Relaxed structures: Hg3STe2

In Hg3STe2, one Te atom in 8 was replaced by Sb or I. All runs used one cell of 24 atoms, in which the atoms and the lattice relaxed.

Hg3STe2 (C2), relaxed in r2SCAN+D4:
{"group": "C2", "cell": {"a": 7.73, "b": 4.598, "c": 10.018, "beta": 92.02}, "sites": [["Hg", "2a", 0, 0.675, 0], ["Hg", "4c", 0.1404, 0.1582, 0.6546], ["S", "2b", 0, 0.4883, 0.5], ["Te", "4c", 0.2386, 0.2601, 0.1726]]}

Sb substituting for Te in Hg3STe2 (C2), 1 in 8, relaxed in r2SCAN:
24
Lattice="7.8663 -4.6676 -0.1423 -7.7686 -4.5031 0.1314 0.1249 4.5721 -10.1218" pbc="T T T"
Hg 0.146 3.099 -10.083
Hg -3.733 0.878 -9.993
Te 5.947 -1.141 -8.482
Te 2.065 -3.447 -8.389
Te -1.869 -1.099 -8.377
Te 2.012 1.137 -8.446
Hg -0.915 -3.819 -6.623
Hg 2.952 -1.655 -6.633
Hg -4.827 -1.535 -6.592
Hg -0.947 0.66 -6.589
S 0.105 -2.327 -5.057
S 3.997 -0.126 -5.114
S 0.097 2.219 -5.086
S -3.756 -0.055 -5.022
Hg 5.036 -1.648 -3.586
Hg 1.144 -3.888 -3.503
Hg -2.755 -1.563 -3.456
Hg 1.149 0.799 -3.452
Te 5.988 -3.434 -1.853
Sb 2.119 -5.731 -1.823
Te 2.043 -1.077 -1.765
Te -1.846 -3.35 -1.693
Hg 3.878 -4.012 -0.174
Hg 0.08 -5.895 -0.053

Sb substituting for Te in Hg3STe2 (C2), 1 in 8, relaxed in PBEsol:
24
Lattice="7.5809 -4.5495 -0.099 -7.4499 -4.3258 0.0568 0.0283 4.3884 -9.9058" pbc="T T T"
Hg 0.071 2.844 -9.862
Hg -3.681 0.697 -9.838
Te 1.812 -3.44 -8.215
Te 5.564 -1.275 -8.235
Te -1.972 -1.188 -8.215
Te 1.782 0.971 -8.23
Hg -1.081 -3.67 -6.482
Hg 2.598 -1.555 -6.462
Hg -4.915 -1.39 -6.455
Hg -1.158 0.685 -6.443
S 0.084 -2.166 -4.984
S -3.643 0.075 -4.966
S -3.627 -4.374 -4.949
S -7.378 -2.106 -4.948
Hg 1.192 -3.733 -3.465
Hg 4.971 -1.554 -3.509
Hg -2.546 -1.413 -3.415
Hg -6.177 -3.487 -3.336
Sb 2.172 -5.609 -1.822
Te 5.91 -3.417 -1.827
Te 2.074 -1.153 -1.754
Te -1.668 -3.306 -1.723
Hg 3.819 -3.922 -0.099
Hg 0.129 -5.806 -0.042

Sb substituting for Te in Hg3STe2 (C2), 1 in 8, relaxed in r2SCAN+D4:
24
Lattice="7.7663 -4.5949 -0.1154 -7.6658 -4.4257 0.0972 0.0826 4.4886 -10.0525" pbc="T T T"
Hg 0.11 2.99 -10.013
Hg -3.728 0.804 -9.945
Te 5.807 -1.17 -8.386
Te 1.925 1.083 -8.366
Te 1.964 -3.424 -8.321
Te -1.912 -1.122 -8.322
Hg -0.981 -3.748 -6.565
Hg 2.832 -1.612 -6.568
Hg -4.856 -1.48 -6.549
Hg -1.017 0.663 -6.539
S 3.928 -0.081 -5.073
S 0.072 2.225 -5.059
S 0.081 -2.242 -5.026
S -3.732 0.004 -5.007
Hg 5.01 -1.605 -3.566
Hg 1.153 -3.809 -3.493
Hg -2.687 -1.502 -3.457
Hg 1.185 0.812 -3.44
Sb 2.124 -5.661 -1.825
Te 5.951 -3.409 -1.84
Te 2.049 -1.096 -1.764
Te -1.796 -3.318 -1.709
Hg 0.091 -5.84 -0.052
Hg 3.855 -3.975 -0.139

I substituting for Te in Hg3STe2 (C2), 1 in 8, relaxed in r2SCAN:
24
Lattice="7.7306 -4.4611 -0.1272 -7.9115 -4.7643 0.2779 0.3495 4.7751 -10.2687" pbc="T T T"
Hg -3.501 0.947 -10.088
Hg 4.358 1.521 -10.144
Hg -0.011 -1.954 -9.933
Te 6.083 -0.788 -8.677
Te 2.094 -3.255 -8.49
Te 2.023 1.278 -8.483
Te -2.008 -0.941 -8.26
Hg 3.06 -1.318 -6.897
Hg -0.593 0.923 -6.88
Hg -0.997 -3.845 -6.526
Hg -5.171 -1.739 -6.316
S 4.116 0.071 -5.254
S 3.675 -4.576 -5.002
S -0.141 -2.275 -4.955
S -7.687 -2.387 -4.787
Hg 1.629 -3.5 -3.785
Hg 5.251 -1.392 -3.702
Hg 1.018 0.704 -3.504
Hg -2.973 -1.631 -3.319
Te 6.001 -3.33 -1.997
Te 2.127 -1.132 -1.863
Te -1.92 -3.448 -1.691
I 1.708 -5.481 -1.609
Hg 0.054 -1.552 -0.079

I substituting for Te in Hg3STe2 (C2), 1 in 8, relaxed in PBEsol:
24
Lattice="7.5096 -4.3507 -0.086 -7.6609 -4.6045 0.2051 0.2575 4.6039 -10.0724" pbc="T T T"
Hg 4.099 1.237 -10.047
Hg -3.533 0.791 -9.904
Hg -0.058 -1.908 -9.778
Te 5.723 -0.844 -8.435
Te 1.828 1.185 -8.336
Te 1.886 -3.276 -8.233
Te -2.08 -1.042 -8.075
Hg 2.905 -1.239 -6.785
Hg -0.804 0.965 -6.778
Hg -1.179 -3.679 -6.361
Hg -5.101 -1.616 -6.287
S -0.004 -6.582 -4.886
S -3.728 -4.456 -4.89
S 3.638 -4.416 -4.94
S -0.172 -2.124 -4.838
Hg 1.684 -3.315 -3.749
Hg 1.075 0.716 -3.471
Hg -2.506 -5.907 -3.361
Hg -2.684 -1.574 -3.348
Te 5.899 -3.342 -1.945
Te 2.185 -1.132 -1.816
I 1.731 -5.414 -1.608
Te -1.792 -3.421 -1.628
Hg 0.028 -1.567 -0.1

I substituting for Te in Hg3STe2 (C2), 1 in 8, relaxed in r2SCAN+D4:
24
Lattice="7.6421 -4.4111 -0.1038 -7.7945 -4.6654 0.2369 0.2913 4.6795 -10.2059" pbc="T T T"
Hg 4.22 1.408 -10.113
Hg -3.518 0.91 -10.048
Hg -0.049 -1.933 -9.882
Te 5.921 -0.824 -8.59
Te 2.009 -3.261 -8.408
Te 1.917 1.208 -8.425
Te -2.056 -0.973 -8.199
Hg 2.959 -1.317 -6.817
Hg -0.693 0.911 -6.807
Hg -1.042 -3.77 -6.487
Hg -5.112 -1.679 -6.345
S 4.017 0.092 -5.187
S 3.681 -4.494 -4.999
S 0.025 -6.69 -4.907
S -0.133 -2.196 -4.941
Hg 1.666 -3.409 -3.786
Hg 5.204 -1.377 -3.671
Hg 1.024 0.714 -3.49
Hg -2.86 -1.604 -3.349
Te 5.943 -3.33 -1.975
Te 2.133 -1.124 -1.841
Te -1.851 -3.426 -1.689
I 1.741 -5.441 -1.622
Hg 0.042 -1.559 -0.077
